TmMn3FeC (P6/mmm)

The starting structure is that of TmFe4B (P6/mmm), with the Fe on one of its sites replaced by Mn, and B replaced by C.

VASP relaxed the atoms and the lattice in PBE, with PBE PAW potentials (C, Mn_pv, Fe_pv, Tm_3), a 520 eV cutoff, Gaussian smearing of 0.1 eV and 6×6×4 k-points along the computed cell's own vectors. The spins are collinear and spin–orbit coupling is left out, so no moment has an orbital part. An atom's moment is the part within a sphere round it, so the atoms' moments needn't add up to the cell's. In a test, such moments on V to Ni lay typically 0.2 to 0.4 μB from measured ordered moments. In a test, a search of spin orders like the one below ended with antiparallel spins for three in four known antiferromagnets, and with parallel ones for seven in eight ferromagnets.

Computing times, on virtual CPUs of a shared server
Method | k-points | Work | Runs | Total CPU time
PBE (VASP) | 6×6×4 | 1 cell of 12 atoms, relaxed | 7 | 9.9 h
A total includes any relaxation, mostly from another method's geometry, and further runs for band edges, spin states, other properties or references, whose cells and meshes can differ.

The 4f electrons of Tm are frozen in the core, as in Tm³⁺, so no computed moment includes theirs. By Hund's rules the free ion has 7 μB, from spin and orbit together, and a crystal's field can lower that. The PBE formation energy is against the pure elements, each relaxed by the same method, and has no fitted corrections. In a test on known compounds, such values lay typically 0.05 eV per atom from measured enthalpies, and over 0.18 in one case of ten. It doesn't show whether the crystal is stable against other compounds.

The crystal is hexagonal, P6/mmm (No. 191), with a = 5.072 Å, c = 6.790 Å. These and the sites are of the conventional cell, and the computed one has 12 atoms.

Element | Site | Position | Spin moment in PBE, without the 4f electrons of Tm (μB)
C | 2d | 1/3, 2/3, 1/2 | −0.09
Mn | 6i | 0, 1/2, 0.2942 | 1.64
Fe | 2c | 1/3, 2/3, 0 | 1.88
Tm | 1a | 0, 0, 0 | −0.26
Tm | 1b | 0, 0, 1/2 | −0.04

Property | Method and value
Net spin moment of the 12-atom cell, without the 4f electrons of Tm | PBE gives 13.24 μB
Formation energy | PBE gives −0.064 eV/atom
Volume | PBE gives 12.61 Å³ per atom

In PBE the state given has parallel spins, and no gap or one of under 0.1 eV. Its spins started with sizes of 4 μB on Mn and 3 μB on Fe. The crystal was first relaxed from a start with parallel spins, and two other patterns of signs were then tried at that geometry. The first state is the one given. The nearest other had antiparallel spins that cancel, and lay 3 meV per atom of Fe or Mn above it. So small a difference leaves the true order open. The relaxation kept the symmetry of the atoms and their starting spins. Any distortions of under 0.02 Å were then averaged out.